Relaxed structures: BaSbCl

A uniaxial stress strained BaSbCl along [010]. Positive strain is tensile. Indices refer to the conventional cell of the ordered crystal (Cc). The atoms and the rest of the lattice relaxed, so that the only stress is the imposed one.

BaSbCl (Cc), relaxed in PBEsol (SIESTA):
{"group": "Cc", "cell": {"a": 9.709, "b": 5.112, "c": 9.533, "beta": 114.07}, "sites": [["Ba", "4a", 0.013, 0.4397, 0.2596], ["Cl", "4a", 0.3539, 0.319, 0.9634], ["Sb", "4a", 0.1332, 0.0619, 0.0271]]}

BaSbCl (Cc), +0.5% uniaxial strain along [010], relaxed in PBE (VASP):
{"group": "Cc", "cell": {"a": 9.782, "b": 5.323, "c": 10.009, "beta": 118.55}, "sites": [["Ba", "4a", 0.0074, 0.3866, 0.2614], ["Cl", "4a", 0.3594, 0.3611, 0.9691], ["Sb", "4a", 0.1332, 0.1142, 0.0195]]}

BaSbCl (Cc), +0.5% uniaxial strain along [010], relaxed in PBEsol (SIESTA):
{"group": "Cc", "cell": {"a": 9.707, "b": 5.113, "c": 9.523, "beta": 114.04}, "sites": [["Ba", "4a", 0.013, 0.4402, 0.2597], ["Cl", "4a", 0.3539, 0.3189, 0.9634], ["Sb", "4a", 0.1332, 0.0616, 0.027]]}

BaSbCl (Cc), +1% uniaxial strain along [010], relaxed in PBE (VASP):
{"group": "Cc", "cell": {"a": 9.764, "b": 5.349, "c": 9.996, "beta": 118.53}, "sites": [["Ba", "4a", 0.0078, 0.3865, 0.2621], ["Cl", "4a", 0.3591, 0.3609, 0.9686], ["Sb", "4a", 0.1331, 0.1143, 0.0193]]}

BaSbCl (Cc), +1% uniaxial strain along [010], relaxed in PBEsol (SIESTA):
{"group": "Cc", "cell": {"a": 9.7, "b": 5.138, "c": 9.537, "beta": 114.39}, "sites": [["Ba", "4a", 0.0132, 0.4379, 0.2599], ["Cl", "4a", 0.354, 0.3185, 0.9635], ["Sb", "4a", 0.1328, 0.0637, 0.0267]]}

BaSbCl (Cc), +1.5% uniaxial strain along [010], relaxed in PBE (VASP) (doubtful):
{"group": "Cc", "cell": {"a": 9.694, "b": 5.376, "c": 9.846, "beta": 116.24}, "sites": [["Ba", "4a", 0.0155, 0.4267, 0.2631], ["Cl", "4a", 0.3564, 0.3092, 0.9663], ["Sb", "4a", 0.1281, 0.0753, 0.0207]]}

BaSbCl (Cc), +1.5% uniaxial strain along [010], relaxed in PBEsol (SIESTA):
{"group": "Cc", "cell": {"a": 9.692, "b": 5.163, "c": 9.539, "beta": 114.66}, "sites": [["Ba", "4a", 0.0134, 0.4365, 0.2602], ["Cl", "4a", 0.3542, 0.3178, 0.9635], ["Sb", "4a", 0.1324, 0.0652, 0.0263]]}

BaSbCl (Cc), +1.5% uniaxial strain along [010], other dimensions held, relaxed in PBE (VASP):
{"group": "Cc", "cell": {"a": 9.795, "b": 5.376, "c": 10.029, "beta": 118.47}, "sites": [["Ba", "4a", 0.008, 0.3869, 0.2627], ["Cl", "4a", 0.3591, 0.3604, 0.9683], ["Sb", "4a", 0.133, 0.1141, 0.019]]}

BaSbCl (Cc), +1.5% uniaxial strain along [010], other dimensions held, relaxed in PBEsol (SIESTA) (doubtful: a control may not isolate what it is meant to, or may not be quite as described):
{"group": "Cc", "cell": {"a": 9.841, "b": 5.163, "c": 9.713, "beta": 117.7}, "sites": [["Ba", "4a", 0.0084, 0.4087, 0.258], ["Cl", "4a", 0.3579, 0.3404, 0.9672], ["Sb", "4a", 0.1337, 0.0926, 0.0248]]}
